Computed properties of Mg2Zn5S6Se (R3m)

This crystal was derived from Cd2Zn5S6Se (R3m; itself made from ZnS by substitution) by replacing Cd by Mg.

Method
PBE: plane-wave DFT (VASP), gave the structure
mBJ: DFT with a model potential (VASP), at the PBE geometry
SevenNet-l3i5: machine-learned potential, relaxed for itself

Computing times, on virtual CPUs of a shared server
Method | k-points | One run
PBE (VASP) | 7×7×7 | 3.2 min on 6 CPUs
mBJ (VASP) | 7×7×7 | 7.1 min on 6 CPUs
SevenNet-l3i5 | n/a | under 1 s on 1 CPU
One run is the wall time to compute the 14-atom cell from scratch, at fixed geometry with those k-points, plus any analysis of its bands, orbitals and charges, which differs between methods.

The formation energy's elemental references include the S8 molecule.

Structure
The crystal is trigonal (R3m). Its primitive cell in fractional coordinates:
a, b, c = 3.922, 3.922, 22.663 Å; α, β, γ = 94.96°, 94.96°, 60°
S 0.9644 0.9644 0.8933
S 0.2517 0.2517 0.7552
S 0.5358 0.5358 0.6074
S 0.823 0.823 0.4689
S 0.3899 0.3899 0.1696
S 0.6771 0.6771 0.0312
Zn 0.9993 0.9993 0.9979
Zn 0.2866 0.2866 0.8597
Zn 0.8578 0.8578 0.5734
Zn 0.1453 0.1453 0.4358
Zn 0.7119 0.7119 0.1357
Se 0.1087 0.1087 0.3261
Mg 0.5723 0.5723 0.7168
Mg 0.4263 0.4263 0.279

Stability
At 0 K, SevenNet-l3i5 finds no imaginary vibration in a supercell of 56 atoms.

Properties
Property | Method and value
Band gap (eV) | PBE gives 1.71, mBJ gives 3.29
Formation energy (eV/atom) | PBE gives −0.936, SevenNet-l3i5 gives −0.947
Volume per atom (Å³) | PBE gives 21.45, SevenNet-l3i5 gives 21.50
Bulk modulus (GPa) | SevenNet-l3i5 gives 63
Harmonic-mean electron mass (m_e) | PBE gives 0.180
Harmonic-mean hole mass (m_e) | PBE gives 0.64

In PBE the gap is direct; the valence edge is mainly Se p; the conduction edge is mainly Zn s and S s.